Relaxed structures: RbCl2F

In RbCl2F, every Rb atom was replaced by Na or K. Each began in the structure of RbCl2F, and the atoms and the lattice relaxed within its symmetry.

RbCl2F (P4/mmm), relaxed in r2SCAN (our DFT code):
{"group": "P4/mmm", "cell": {"a": 3.95, "c": 6.913}, "sites": [["Cl", "2h", 0.5, 0.5, 0.3505], ["F", "1c", 0.5, 0.5, 0], ["Rb", "1a", 0, 0, 0]]}

RbCl2F (P4/mmm), relaxed in LAK (VASP):
{"group": "P4/mmm", "cell": {"a": 3.901, "c": 6.938}, "sites": [["Cl", "2h", 0.5, 0.5, 0.3526], ["F", "1c", 0.5, 0.5, 0], ["Rb", "1a", 0, 0, 0]]}

NaCl2F (P4/mmm), unstable to distortion according to a learned potential, relaxed in PBEsol (VASP):
{"group": "P4/mmm", "cell": {"a": 3.398, "c": 6.917}, "sites": [["Cl", "2h", 0.5, 0.5, 0.3531], ["F", "1c", 0.5, 0.5, 0], ["Na", "1a", 0, 0, 0]]}

NaCl2F (P4/mmm), unstable to distortion according to a learned potential, relaxed in LDA (our DFT code):
{"group": "P4/mmm", "cell": {"a": 3.302, "c": 6.787}, "sites": [["Cl", "2h", 0.5, 0.5, 0.3501], ["F", "1c", 0.5, 0.5, 0], ["Na", "1a", 0, 0, 0]]}

NaCl2F (P4/mmm), unstable to distortion according to a learned potential, relaxed in LAK (VASP):
{"group": "P4/mmm", "cell": {"a": 3.354, "c": 7.061}, "sites": [["Cl", "2h", 0.5, 0.5, 0.3575], ["F", "1c", 0.5, 0.5, 0], ["Na", "1a", 0, 0, 0]]}

KCl2F (P4/mmm), relaxed in PBEsol (VASP):
{"group": "P4/mmm", "cell": {"a": 3.756, "c": 6.837}, "sites": [["Cl", "2h", 0.5, 0.5, 0.3496], ["F", "1c", 0.5, 0.5, 0], ["K", "1a", 0, 0, 0]]}

KCl2F (P4/mmm), relaxed in LDA (our DFT code):
{"group": "P4/mmm", "cell": {"a": 3.628, "c": 6.708}, "sites": [["Cl", "2h", 0.5, 0.5, 0.3467], ["F", "1c", 0.5, 0.5, 0], ["K", "1a", 0, 0, 0]]}

KCl2F (P4/mmm), relaxed in LAK (VASP):
{"group": "P4/mmm", "cell": {"a": 3.699, "c": 6.962}, "sites": [["Cl", "2h", 0.5, 0.5, 0.3538], ["F", "1c", 0.5, 0.5, 0], ["K", "1a", 0, 0, 0]]}

KCl2F (P4/mmm), held on the lattice of RbCl2F, relaxed in r2SCAN (our DFT code):
{"group": "P4/mmm", "cell": {"a": 3.95, "c": 6.913}, "sites": [["Cl", "2h", 0.5, 0.5, 0.3504], ["F", "1c", 0.5, 0.5, 0], ["K", "1a", 0, 0, 0]]}

KCl2F (P4/mmm), held on the lattice of RbCl2F, relaxed in PBEsol (VASP):
{"group": "P4/mmm", "cell": {"a": 3.946, "c": 6.812}, "sites": [["Cl", "2h", 0.5, 0.5, 0.3483], ["F", "1c", 0.5, 0.5, 0], ["K", "1a", 0, 0, 0]]}

KCl2F (P4/mmm), held on the lattice of RbCl2F, relaxed in LDA (our DFT code):
{"group": "P4/mmm", "cell": {"a": 3.817, "c": 6.687}, "sites": [["Cl", "2h", 0.5, 0.5, 0.3454], ["F", "1c", 0.5, 0.5, 0], ["K", "1a", 0, 0, 0]]}

KCl2F (P4/mmm), held on the lattice of RbCl2F, relaxed in LAK (VASP):
{"group": "P4/mmm", "cell": {"a": 3.901, "c": 6.937}, "sites": [["Cl", "2h", 0.5, 0.5, 0.3525], ["F", "1c", 0.5, 0.5, 0], ["K", "1a", 0, 0, 0]]}
